Relaxed structures from a DFT study of Zn on Ge's site in GeO2 (P3121)

They can include metastable forms and reference structures, such as a clean host or a free molecule. Learned potentials proposed many of the starting structures, and made any amorphous part.

A periodic cell (Ge23O48Zn, charge -2), relaxed in r2SCAN:
72
Lattice="-4.9875 -8.6387 0 -9.9751 0 0 0 0 -11.3487" pbc="T T T"
Ge -3.678 -6.221 -11.266
Ge -11.037 -2.024 -11.28
O -4.3 -4.572 -10.961
O -6.716 -0.178 -11.008
O -9.235 -4.713 -10.801
O -1.688 -0.435 -10.85
O -8.707 -7.322 -9.955
O -11.344 -3.145 -9.951
O -6.289 -2.848 -9.979
O -14.013 -7.146 -9.876
Zn -12.871 -8.637 -9.46
Ge -7.659 -8.637 -9.458
Ge -5.276 -4.206 -9.539
Ge -10.264 -4.429 -9.377
O -6.355 -5.49 -8.962
O -9.02 -1.491 -9.04
O -3.716 -1.315 -8.958
O -11.273 -5.791 -8.938
O -6.672 -8.202 -8.068
O -4.247 -3.923 -8.114
O -9.291 -4.063 -7.954
O -11.707 -8.458 -7.909
Ge -6.046 -6.614 -7.636
Ge -8.663 -2.416 -7.649
Ge -3.606 -2.384 -7.565
Ge -11.109 -6.901 -7.544
O -9.387 -6.971 -7.078
O -4.404 -6.884 -7.085
O -6.988 -2.7 -7.1
O -1.949 -2.648 -7.036
O -6.887 -6.01 -6.188
O -4.47 -1.693 -6.19
O -11.861 -6.042 -6.146
O -9.386 -1.79 -6.124
Ge -6.172 -1.902 -5.772
Ge -8.564 -6.253 -5.711
Ge -13.541 -6.235 -5.681
Ge -11.053 -1.991 -5.643
O -4.198 -4.659 -5.202
O -6.745 -0.353 -5.167
O -1.707 -0.416 -5.167
O -9.191 -4.714 -5.132
O -13.798 -7.306 -4.288
O -8.733 -7.311 -4.295
O -6.286 -2.95 -4.332
O -11.271 -3.056 -4.248
Ge -5.234 -4.258 -3.826
Ge -7.774 0 -3.783
Ge -2.721 0 -3.784
Ge -10.221 -4.381 -3.741
O -6.281 -5.585 -3.32
O -8.809 -1.333 -3.279
O -3.743 -1.331 -3.273
O -11.271 -5.691 -3.235
O -11.735 -8.285 -2.398
O -6.697 -8.223 -2.4
O -9.188 -3.978 -2.364
O -4.206 -3.925 -2.433
Ge -6.066 -6.648 -1.923
Ge -8.554 -2.404 -1.885
Ge -3.577 -2.386 -1.855
Ge -11.161 -6.736 -1.794
O -9.459 -6.946 -1.374
O -4.4 -6.851 -1.441
O -6.875 -2.597 -1.42
O -1.902 -2.634 -1.377
O -6.938 -5.991 -0.531
O -11.978 -5.939 -0.467
O -9.395 -1.755 -0.483
O -4.401 -1.667 -0.49
Ge -8.595 -6.253 0
Ge -6.122 -1.737 -0.023

A periodic cell (Ge23O48Zn, atomic moments summing to 1.7 μB), relaxed in r2SCAN:
72
Lattice="-4.9875 -8.6387 0 -9.9751 0 0 0 0 -11.3487" pbc="T T T"
Ge -11.072 -1.97 -11.325
O -6.769 -0.306 -10.958
O -4.261 -4.563 -10.912
O -9.234 -4.698 -10.847
O -1.71 -0.389 -10.848
O -8.767 -7.317 -9.952
O -13.844 -7.149 -9.946
O -11.278 -3.028 -9.922
O -6.303 -2.915 -9.937
Zn -12.844 -8.628 -9.457
Ge -7.716 -8.637 -9.459
Ge -5.257 -4.257 -9.479
Ge -10.248 -4.375 -9.435
O -11.292 -5.719 -8.978
O -6.289 -5.601 -8.991
O -8.834 -1.486 -8.973
O -3.773 -1.323 -8.964
O -6.697 -8.244 -8.071
O -4.242 -3.938 -8.068
O -11.746 -8.337 -7.961
O -9.252 -4.067 -8.004
Ge -6.083 -6.665 -7.592
Ge -3.602 -2.38 -7.563
Ge -11.094 -6.747 -7.549
Ge -8.607 -2.491 -7.542
O -9.408 -6.959 -7.078
O -4.416 -6.91 -7.086
O -6.926 -2.685 -7.057
O -1.932 -2.627 -7.067
O -11.899 -6.006 -6.154
O -6.915 -6 -6.182
O -4.437 -1.685 -6.169
O -9.407 -1.745 -6.149
Ge -8.584 -6.252 -5.686
Ge -3.602 -6.236 -5.672
Ge -11.086 -1.946 -5.659
Ge -6.109 -1.932 -5.683
O -9.215 -4.688 -5.179
O -4.236 -4.668 -5.185
O -6.742 -0.361 -5.191
O -1.731 -0.37 -5.184
O -13.78 -7.307 -4.277
O -8.77 -7.307 -4.279
O -11.282 -3.005 -4.26
O -6.286 -2.967 -4.262
Ge -10.234 -4.337 -3.781
Ge -5.247 -4.303 -3.783
Ge -7.756 -0.002 -3.783
Ge -2.747 -0.002 -3.786
O -11.274 -5.672 -3.303
O -6.294 -5.636 -3.306
O -8.79 -1.336 -3.289
O -3.778 -1.338 -3.294
O -11.732 -8.279 -2.374
O -6.726 -8.269 -2.384
O -9.224 -3.973 -2.378
O -4.23 -3.952 -2.383
Ge -11.1 -6.708 -1.882
Ge -6.105 -6.695 -1.906
Ge -8.588 -2.406 -1.892
Ge -3.598 -2.387 -1.882
O -9.427 -6.954 -1.396
O -4.425 -6.897 -1.416
O -6.91 -2.638 -1.412
O -1.931 -2.642 -1.383
O -11.919 -5.963 -0.505
O -6.924 -6.013 -0.498
O -9.406 -1.729 -0.482
O -4.423 -1.669 -0.496
Ge -8.594 -6.257 -0.003
Ge -3.629 -6.144 -0.026
Ge -6.107 -1.891 -0.02

A periodic cell (Ge23O48Zn, charge +2), relaxed in r2SCAN:
72
Lattice="-4.9875 -8.6387 0 -9.9751 0 0 0 0 -11.3487" pbc="T T T"
Ge -11.101 -1.973 -11.334
O -6.792 -0.167 -11.176
O -9.336 -4.7 -10.887
O -1.802 -0.4 -10.902
O -4.132 -4.63 -10.714
O -8.921 -7.376 -10.053
Zn -10.975 -7.686 -9.988
O -6.37 -2.866 -9.974
O -11.296 -2.982 -9.882
Ge -7.755 -8.637 -9.486
Ge -5.335 -4.187 -9.48
Ge -10.269 -4.332 -9.435
O -11.146 -5.848 -8.975
O -6.38 -5.543 -9.041
O -3.859 -1.245 -8.918
O -8.313 -1.152 -8.816
O -13.082 -8.573 -8.257
O -11.501 -8.367 -8.115
O -6.732 -8.168 -8.14
O -9.198 -3.929 -8.101
O -4.325 -3.884 -8.064
Ge -6.158 -6.581 -7.631
Ge -3.633 -2.356 -7.555
Ge -8.499 -2.44 -7.477
Ge -11.097 -6.739 -7.376
O -4.463 -6.707 -7.181
O -1.95 -2.645 -7.122
O -9.407 -6.952 -7.008
O -6.894 -2.843 -6.901
O -9.428 -1.675 -6.196
O -11.995 -5.977 -6.111
O -6.909 -6.009 -6.138
O -4.411 -1.688 -6.111
Ge -3.721 -6.226 -5.669
Ge -11.099 -1.961 -5.717
Ge -8.56 -6.264 -5.601
Ge -6.062 -1.987 -5.595
O -6.825 -0.428 -5.282
O -9.234 -4.697 -5.186
O -1.798 -0.399 -5.249
O -4.229 -4.663 -5.032
O -13.913 -7.387 -4.363
O -11.292 -2.982 -4.293
O -8.793 -7.356 -4.23
O -6.209 -2.924 -4.09
Ge -7.848 -0.064 -3.883
Ge -10.258 -4.314 -3.795
Ge -2.807 -0.115 -3.842
Ge -5.322 -4.373 -3.697
O -11.329 -5.651 -3.384
O -6.429 -5.659 -3.279
O -3.823 -1.472 -3.317
O -8.856 -1.388 -3.322
O -11.764 -8.302 -2.545
O -6.803 -8.403 -2.404
O -9.258 -3.997 -2.375
O -4.229 -4.093 -2.179
Ge -11.164 -6.753 -2.019
Ge -6.251 -6.815 -1.942
Ge -8.618 -2.419 -1.902
Ge -3.628 -2.351 -1.814
O -4.548 -6.847 -1.468
O -9.537 -6.998 -1.397
O -6.952 -2.657 -1.398
O -1.991 -2.746 -1.332
Ge -3.748 -5.424 -0.842
O -12.043 -5.911 -0.697
O -6.991 -6.08 -0.516
O -9.441 -1.758 -0.48
O -4.475 -1.729 -0.436
Ge -8.67 -6.221 -0.079
Ge -6.223 -1.78 -0.036

A periodic cell (Ge23O48Zn, charge +2, atomic moments summing to 1.7 μB), relaxed in r2SCAN:
72
Lattice="-4.9875 -8.6387 0 -9.9751 0 0 0 0 -11.3487" pbc="T T T"
Ge -11.086 -2.01 -11.313
O -6.782 -0.237 -11.041
O -9.301 -4.709 -10.828
O -4.161 -4.53 -10.794
O -1.704 -0.411 -10.85
O -8.852 -7.417 -10.021
O -6.404 -2.912 -9.996
O -11.327 -3.042 -9.889
Zn -10.747 -8.11 -9.711
Ge -5.339 -4.215 -9.504
Ge -10.323 -4.409 -9.421
Ge -2.672 -0.004 -9.447
O -11.172 -5.893 -8.965
O -6.289 -5.63 -9.046
O -8.407 -0.212 -9.041
O -8.894 -1.394 -8.941
O -3.829 -1.233 -8.945
O -6.676 -8.2 -8.069
O -4.363 -3.876 -8.071
O -9.277 -4 -8.046
O -11.404 -8.396 -7.922
Ge -6.063 -6.613 -7.589
Ge -3.664 -2.348 -7.574
Ge -11.052 -6.77 -7.366
Ge -8.624 -2.544 -7.377
O -4.373 -6.817 -7.143
O -1.984 -2.614 -7.111
O -9.322 -6.817 -7.021
O -6.942 -2.701 -6.992
O -9.492 -1.651 -6.166
O -6.821 -5.959 -6.131
O -11.919 -5.93 -6.103
O -4.441 -1.659 -6.145
Ge -3.624 -6.227 -5.658
Ge -1.201 -1.941 -5.681
Ge -8.492 -6.18 -5.613
Ge -6.097 -1.906 -5.635
O -9.116 -4.588 -5.168
O -6.823 -0.373 -5.197
O -1.813 -0.365 -5.211
O -4.19 -4.655 -5.078
O -13.872 -7.324 -4.302
O -11.319 -3.006 -4.288
O -8.76 -7.256 -4.227
O -6.221 -2.932 -4.185
Ge -5.3 -4.353 -3.763
Ge -10.237 -4.315 -3.823
Ge -7.853 -0.027 -3.802
Ge -2.817 -0.032 -3.81
O -11.246 -5.709 -3.455
O -6.413 -5.609 -3.28
O -8.871 -1.371 -3.302
O -3.83 -1.406 -3.32
O -11.815 -8.269 -2.426
O -6.808 -8.336 -2.379
O -9.306 -3.999 -2.357
O -4.218 -4.043 -2.231
Ge -11.151 -6.707 -2.005
Ge -6.249 -6.745 -1.93
Ge -8.638 -2.434 -1.905
Ge -3.623 -2.309 -1.832
O -6.95 -2.663 -1.457
O -9.55 -7.014 -1.353
O -4.55 -6.796 -1.45
O -1.986 -2.691 -1.347
Ge -3.741 -5.353 -0.893
O -12.023 -5.755 -0.771
O -7.014 -6.043 -0.503
O -9.422 -1.797 -0.454
O -4.495 -1.704 -0.464
Ge -6.236 -1.834 -0.065
Ge -8.682 -6.241 -0.037

A periodic cell (Ge23O48Zn, charge +4), relaxed in r2SCAN:
72
Lattice="-4.9875 -8.6387 0 -9.9751 0 0 0 0 -11.3487" pbc="T T T"
Ge -11.017 -1.928 -11.337
O -9.381 -4.706 -10.865
O -1.652 -0.322 -10.906
O -4.123 -4.434 -10.818
O -6.765 -0.426 -10.817
O -8.818 -7.436 -9.964
O -6.392 -3.019 -9.93
O -11.148 -2.806 -9.806
O -7.957 -0.563 -9.77
Ge -7.545 -8.632 -9.455
Ge -5.301 -4.348 -9.502
Zn -5.348 -0.001 -9.471
Ge -10.293 -4.289 -9.417
O -12.947 -8.112 -9.103
O -6.152 -5.833 -9.112
O -11.375 -5.627 -8.992
O -3.827 -1.196 -8.958
O -11.727 -8.224 -8.092
O -9.123 -4.199 -8.095
O -4.399 -3.924 -8.05
O -6.655 -8.302 -7.996
Ge -6.027 -6.7 -7.574
Ge -3.744 -2.381 -7.569
Ge -11.236 -6.533 -7.493
O -9.583 -7.006 -7.076
O -2.077 -2.626 -7.108
O -4.375 -6.854 -7.028
Ge -8.702 -3.289 -6.683
O -7.008 -2.909 -6.738
O -6.993 -5.967 -6.282
O -4.576 -1.562 -6.255
O -9.568 -1.853 -6.209
O -11.986 -5.822 -6.101
Ge -8.613 -6.362 -5.753
Ge -1.286 -1.921 -5.7
Ge -3.664 -6.166 -5.567
Ge -6.142 -1.908 -5.544
O -9.195 -4.627 -5.365
O -6.853 -0.338 -5.207
O -1.827 -0.329 -5.21
O -4.297 -4.601 -5.063
O -8.796 -7.252 -4.258
O -11.413 -3.04 -4.329
O -13.837 -7.244 -4.19
O -6.202 -2.828 -4.028
Ge -10.325 -4.331 -3.889
Ge -12.833 -8.637 -3.783
Ge -7.795 -8.635 -3.782
Ge -5.333 -4.302 -3.682
O -11.181 -5.814 -3.551
O -8.845 -1.396 -3.379
O -3.812 -1.377 -3.309
O -6.413 -5.597 -3.24
O -9.3 -4.034 -2.5
O -11.845 -8.292 -2.356
O -6.817 -8.302 -2.352
O -4.21 -4.001 -2.2
Ge -11.127 -6.724 -2.029
Ge -8.658 -2.471 -2
Ge -6.267 -6.712 -1.866
Ge -3.631 -2.265 -1.813
O -7.003 -2.82 -1.471
O -4.574 -6.78 -1.353
O -9.565 -7.076 -1.311
O -2.011 -2.654 -1.282
Ge -3.71 -5.34 -0.885
O -11.99 -5.712 -0.842
O -7.064 -6.006 -0.462
O -9.366 -1.782 -0.538
O -4.609 -1.624 -0.493
Ge -6.259 -2.109 -0.076
Ge -8.73 -6.249 -0.003

A periodic cell (Ge23O48Zn, charge -1, atomic moments summing to 0.9 μB), relaxed in r2SCAN:
72
Lattice="-4.9875 -8.6387 0 -9.9751 0 0 0 0 -11.3487" pbc="T T T"
Ge -3.677 -6.214 -11.316
Ge -11.057 -1.992 -11.311
O -6.687 -0.196 -10.965
O -4.29 -4.594 -10.921
O -1.701 -0.406 -10.864
O -9.245 -4.707 -10.837
O -8.731 -7.314 -9.956
O -13.972 -7.232 -9.953
O -11.325 -3.088 -9.951
O -6.295 -2.863 -9.96
Zn -12.807 -8.632 -9.471
Ge -7.68 -8.633 -9.464
Ge -5.278 -4.222 -9.504
Ge -10.262 -4.398 -9.418
O -11.281 -5.753 -8.957
O -6.338 -5.533 -8.972
O -8.971 -1.392 -8.967
O -3.734 -1.317 -8.965
O -6.679 -8.221 -8.072
O -4.248 -3.924 -8.093
O -11.665 -8.433 -7.982
O -9.258 -4.029 -8.013
Ge -11.074 -6.853 -7.572
Ge -6.059 -6.637 -7.622
Ge -8.641 -2.412 -7.61
Ge -3.597 -2.378 -7.565
O -9.369 -6.962 -7.094
O -4.392 -6.879 -7.117
O -6.965 -2.69 -7.09
O -1.936 -2.646 -7.048
O -11.855 -6.073 -6.164
O -6.883 -6.011 -6.18
O -4.452 -1.69 -6.181
O -9.389 -1.765 -6.124
Ge -8.561 -6.252 -5.704
Ge -13.539 -6.245 -5.695
Ge -6.141 -1.931 -5.736
Ge -11.063 -1.97 -5.649
O -9.203 -4.702 -5.167
O -4.181 -4.669 -5.195
O -6.745 -0.368 -5.188
O -1.726 -0.397 -5.182
O -13.792 -7.318 -4.307
O -8.753 -7.308 -4.294
O -6.275 -2.975 -4.307
O -11.264 -3.03 -4.249
Ge -10.212 -4.359 -3.761
Ge -5.224 -4.295 -3.815
Ge -7.766 -0.006 -3.792
Ge -2.744 -0.008 -3.793
O -11.267 -5.675 -3.27
O -6.282 -5.621 -3.334
O -8.799 -1.338 -3.281
O -3.77 -1.343 -3.292
O -11.745 -8.279 -2.389
O -6.724 -8.254 -2.395
O -9.177 -3.978 -2.376
O -4.222 -3.947 -2.405
Ge -6.092 -6.679 -1.929
Ge -8.558 -2.401 -1.883
Ge -3.583 -2.393 -1.876
Ge -11.146 -6.716 -1.835
O -4.417 -6.872 -1.452
O -9.458 -6.956 -1.388
O -6.877 -2.578 -1.407
O -1.905 -2.632 -1.397
O -6.941 -5.997 -0.535
O -11.974 -5.948 -0.488
O -9.391 -1.753 -0.469
O -4.391 -1.67 -0.493
Ge -8.601 -6.257 -0.012
Ge -6.094 -1.78 -0.012

A periodic cell (Ge23O48Zn, charge +1, atomic moments summing to 0.9 μB), relaxed in r2SCAN:
72
Lattice="-4.9875 -8.6387 0 -9.9751 0 0 0 0 -11.3487" pbc="T T T"
Ge -8.692 -6.237 -11.335
Ge -11.074 -1.956 -11.291
O -6.742 -0.167 -11.237
O -9.342 -4.681 -10.853
O -1.722 -0.365 -10.857
O -4.154 -4.502 -10.811
O -6.311 -2.803 -9.999
O -8.799 -7.29 -9.93
O -11.284 -2.979 -9.862
Zn -12.088 -8.351 -9.544
Ge -5.301 -4.151 -9.501
Ge -7.693 -8.569 -9.447
Ge -10.32 -4.385 -9.41
O -6.27 -5.551 -9.04
O -8.738 -1.592 -9.014
O -3.747 -1.256 -8.96
O -11.279 -5.781 -8.934
O -8.956 -0.267 -8.818
O -6.661 -8.15 -8.077
O -4.296 -3.858 -8.083
O -9.262 -4.085 -8.014
O -11.6 -8.312 -7.803
Ge -6.039 -6.57 -7.603
Ge -3.592 -2.332 -7.58
Ge -10.99 -6.736 -7.434
Ge -8.618 -2.566 -7.431
O -4.335 -6.713 -7.184
O -1.929 -2.631 -7.081
O -9.277 -6.867 -7.044
O -6.934 -2.771 -6.993
O -4.417 -1.671 -6.163
O -11.816 -5.925 -6.09
O -6.8 -5.945 -6.128
O -9.428 -1.71 -6.139
Ge -13.503 -6.219 -5.698
Ge -6.075 -1.956 -5.669
Ge -1.133 -1.963 -5.658
Ge -8.476 -6.193 -5.638
O -6.767 -0.422 -5.198
O -1.743 -0.377 -5.207
O -4.127 -4.667 -5.08
O -9.117 -4.627 -5.144
O -13.816 -7.337 -4.361
O -8.736 -7.281 -4.256
O -11.292 -3.021 -4.262
O -6.178 -2.959 -4.197
Ge -5.261 -4.382 -3.788
Ge -10.225 -4.344 -3.793
Ge -7.816 -0.047 -3.841
Ge -2.784 -0.043 -3.834
O -11.257 -5.704 -3.378
O -3.763 -1.448 -3.368
O -6.372 -5.634 -3.292
O -8.853 -1.364 -3.307
O -11.757 -8.298 -2.48
O -6.813 -8.341 -2.375
O -9.267 -3.991 -2.352
O -4.177 -4.066 -2.253
Ge -11.131 -6.754 -1.957
Ge -6.274 -6.745 -1.908
Ge -8.62 -2.419 -1.901
Ge -3.567 -2.333 -1.87
O -9.503 -6.99 -1.362
O -4.567 -6.809 -1.429
O -6.935 -2.668 -1.447
O -1.953 -2.712 -1.317
Ge -3.738 -5.369 -0.889
O -12.044 -5.838 -0.72
O -7.032 -5.99 -0.519
O -9.427 -1.725 -0.492
O -4.447 -1.667 -0.537
Ge -6.17 -1.784 -0.115

A periodic cell (Ge23O48Zn, charge +3, atomic moments summing to 0.8 μB), relaxed in r2SCAN:
72
Lattice="-4.9875 -8.6387 0 -9.9751 0 0 0 0 -11.3487" pbc="T T T"
Ge -8.73 -6.269 -11.339
Ge -11.031 -1.964 -11.338
O -9.402 -4.734 -10.861
O -6.661 -0.363 -10.93
O -1.687 -0.367 -10.891
O -4.068 -4.532 -10.773
O -8.857 -7.443 -9.969
O -6.38 -3.015 -10.003
O -8.527 -0.399 -9.895
O -11.163 -2.85 -9.816
Zn -10.502 -8.636 -9.462
Ge -7.606 -8.637 -9.458
Ge -5.307 -4.315 -9.522
Ge -10.291 -4.32 -9.393
O -6.18 -5.784 -9.1
O -13.506 -8.186 -9.044
O -11.365 -5.62 -8.913
O -3.869 -1.192 -8.946
O -9.056 -4.104 -8.14
O -4.419 -3.901 -8.053
O -11.653 -8.269 -7.994
O -6.68 -8.267 -8.022
Ge -6.049 -6.67 -7.577
Ge -3.744 -2.368 -7.576
Ge -11.21 -6.652 -7.476
O -9.486 -6.896 -7.086
O -2.07 -2.611 -7.119
O -4.406 -6.859 -7.016
Ge -8.688 -3.271 -6.678
O -6.99 -2.908 -6.71
O -6.941 -5.945 -6.231
O -9.562 -1.845 -6.189
O -4.522 -1.597 -6.198
O -11.956 -5.868 -6.096
Ge -8.572 -6.325 -5.728
Ge -1.284 -1.923 -5.703
Ge -3.637 -6.18 -5.585
Ge -6.111 -1.909 -5.532
O -9.163 -4.587 -5.353
O -6.816 -0.342 -5.185
O -1.813 -0.33 -5.206
O -4.269 -4.616 -5.065
O -11.412 -3.038 -4.33
O -13.824 -7.248 -4.197
O -8.777 -7.242 -4.246
O -6.16 -2.846 -4.021
Ge -10.298 -4.301 -3.875
Ge -12.82 -8.636 -3.784
Ge -7.786 -8.636 -3.782
Ge -5.308 -4.332 -3.688
O -11.143 -5.792 -3.547
O -8.828 -1.391 -3.37
O -3.787 -1.394 -3.32
O -6.417 -5.598 -3.232
O -9.257 -4.02 -2.5
O -11.808 -8.289 -2.38
O -6.8 -8.305 -2.36
O -4.171 -4.05 -2.212
Ge -11.097 -6.726 -2.033
Ge -8.618 -2.458 -1.981
Ge -6.267 -6.714 -1.86
Ge -3.579 -2.312 -1.839
O -6.963 -2.772 -1.471
O -9.508 -7.042 -1.367
O -4.57 -6.795 -1.37
O -1.947 -2.689 -1.337
O -11.975 -5.726 -0.855
Ge -3.699 -5.367 -0.886
O -9.388 -1.78 -0.55
O -4.494 -1.743 -0.48
O -7.055 -6.029 -0.444
Ge -6.22 -1.983 -0.091

A periodic cell (Ge53O108Zn, charge -2), relaxed in r2SCAN:
162
Lattice="7.4813 -4.3193 -11.3487 0 8.6387 -11.3487 7.4813 4.3193 11.3487" pbc="T T T"
O 8.072 2.54 -17.468
Ge 6.394 2.379 -17.02
O 5.737 3.943 -16.543
O 3.697 5.652 -15.654
O 6.151 1.328 -15.615
O 8.678 5.667 -15.613
Ge 7.203 0 -15.132
Ge 4.734 4.326 -15.146
Ge 9.701 4.325 -15.113
O 6.182 7.29 -14.667
O 8.646 3.008 -14.612
O 11.178 7.307 -14.609
O 8.211 0.384 -13.737
O 5.748 4.68 -13.748
O 10.714 4.685 -13.707
Ge 8.84 1.941 -13.22
Ge 11.375 6.239 -13.213
Ge 6.345 6.258 -13.234
O 5.531 1.727 -12.751
O 3.093 6.024 -12.763
O 8.031 6.018 -12.759
O 8.017 2.669 -11.835
O 10.531 6.934 -11.824
O 5.561 6.963 -11.843
Ge 8.851 6.71 -11.36
Ge 3.837 6.888 -11.363
Ge 8.797 -1.908 -11.275
Ge 6.342 2.436 -11.344
O 8.162 -0.255 -10.952
O 3.232 8.44 -11
O 5.705 4.006 -10.89
O 13.218 8.22 -10.859
O 8.24 8.282 -10.857
O 10.721 3.916 -10.838
O 13.566 5.533 -9.971
O 3.671 5.745 -9.987
O 8.675 5.656 -9.951
O 8.415 -2.814 -9.878
O 11.138 1.276 -9.909
O 6.148 1.393 -9.935
Ge 7.199 0.034 -9.511
Ge 9.71 4.325 -9.453
Ge 4.673 4.406 -9.505
Zn 2.067 8.64 -9.456
Ge 7.217 8.639 -9.458
Ge 12.243 8.639 -9.458
O 3.656 3.045 -9.005
O 8.658 3.006 -8.958
O 0.935 7.135 -9.036
O 6.192 7.301 -8.979
O 6.085 -1.212 -8.943
O 11.18 7.33 -8.944
O 8.203 0.379 -8.087
O 5.704 4.695 -8.089
O 8.242 8.996 -8.059
O 13.221 9.058 -8.058
O 10.708 4.699 -8.046
O 3.234 8.838 -7.914
Ge 6.404 -2.331 -7.615
Ge 8.836 1.929 -7.57
Ge 3.86 1.986 -7.608
Ge 1.317 6.228 -7.64
Ge 6.32 6.257 -7.565
Ge 11.353 6.262 -7.554
O 8.046 -2.581 -7.066
O 5.524 1.728 -7.093
O 10.507 1.696 -7.068
O 2.987 5.927 -7.083
O 7.998 6.008 -7.07
O 13.014 6.002 -7.053
O 5.56 -1.677 -6.189
O 3.03 2.628 -6.186
O 8.017 2.631 -6.167
O 13.013 2.593 -6.164
O 5.492 6.922 -6.162
O 10.503 6.946 -6.163
O 10.575 -1.704 -6.15
Ge 3.895 -1.919 -5.702
Ge 8.903 -1.921 -5.677
Ge 1.358 2.379 -5.695
Ge 6.34 2.396 -5.678
Ge 11.342 2.368 -5.666
Ge 3.79 6.704 -5.731
Ge 8.829 6.707 -5.681
O 3.232 -0.366 -5.209
O 8.259 -0.349 -5.183
O 0.729 3.936 -5.178
O 10.713 3.941 -5.181
O 5.702 3.955 -5.176
O 8.201 8.272 -5.183
O 3.237 8.269 -5.146
O 1.165 1.312 -4.302
O 6.175 1.323 -4.287
O 11.154 1.314 -4.263
O 8.659 5.647 -4.276
O 3.651 5.658 -4.293
O 6.182 9.988 -4.248
Ge 2.22 -0.006 -3.803
Ge 7.215 -0.012 -3.803
Ge 12.215 -0.007 -3.769
Ge 4.667 4.319 -3.783
Ge 9.703 4.32 -3.783
Ge 7.215 8.652 -3.764
O 3.65 2.981 -3.273
O 8.659 2.993 -3.29
O 13.632 2.993 -3.299
O 6.175 7.316 -3.279
O 11.153 7.326 -3.302
O 8.677 11.611 -3.301
O 3.237 0.37 -2.422
O 8.202 0.368 -2.384
O 13.219 0.376 -2.373
O 5.703 4.684 -2.391
O 10.714 4.698 -2.386
O 8.259 8.989 -2.385
Ge 8.829 1.933 -1.885
Ge 13.875 1.94 -1.894
Ge 6.34 6.243 -1.888
Ge 11.342 6.271 -1.9
Ge 8.902 10.561 -1.889
Ge 3.789 1.935 -1.835
O 5.491 1.717 -1.404
O 10.503 1.694 -1.402
O 0.589 1.778 -1.445
O 3.03 6.011 -1.379
O 8.017 6.008 -1.398
O 5.559 10.315 -1.377
O 7.998 2.631 -0.496
O 13.014 2.636 -0.512
O 2.986 2.712 -0.482
O 5.524 6.911 -0.473
O 10.507 6.943 -0.497
O 8.046 11.22 -0.5
Ge 6.32 2.382 -0.002
Ge 11.353 2.378 -0.011
Ge 3.859 6.654 0.042
Ge 8.836 6.71 0.004
Ge 6.403 10.97 0.048
O 5.702 3.944 0.522
O 10.707 3.941 0.478
O 8.201 8.261 0.52
O 6.192 1.339 1.413
O 11.18 1.311 1.379
O 8.659 5.634 1.393
Ge 4.672 4.233 1.938
Ge 9.71 4.315 1.886
Ge 7.198 8.606 1.945
O 3.67 2.895 2.422
O 8.675 2.984 2.385
O 6.148 7.247 2.369
O 5.706 4.634 3.322
O 10.722 4.723 3.271
O 8.163 8.894 3.385
Ge 3.837 1.751 3.798
Ge 8.851 1.93 3.794
Ge 6.342 6.204 3.778
O 5.561 1.675 4.278
O 10.532 1.704 4.258
O 8.017 5.97 4.27
O 8.032 2.621 5.193
Ge 6.346 2.381 5.668
O 5.747 3.959 6.18
